Relaxed structures: Zr4TiN5

In Zr4TiN5, every Zr atom was replaced by Mo or Hf. Each began in the structure of Zr4TiN5, and the atoms and the lattice relaxed within its symmetry.

Mo4TiN5 (R-3m), held on the lattice of Zr4TiN5, relaxed in PBEsol (Quantum ESPRESSO):
{"group": "R-3m", "cell": {"a": 3.177, "c": 38.778}, "sites": [["Mo", "6c", 0, 0, 0.1938], ["Mo", "6c", 0, 0, 0.3971], ["N", "3b", 0, 0, 0.5], ["N", "6c", 0, 0, 0.1042], ["N", "6c", 0, 0, 0.3012], ["Ti", "3a", 0, 0, 0]]}
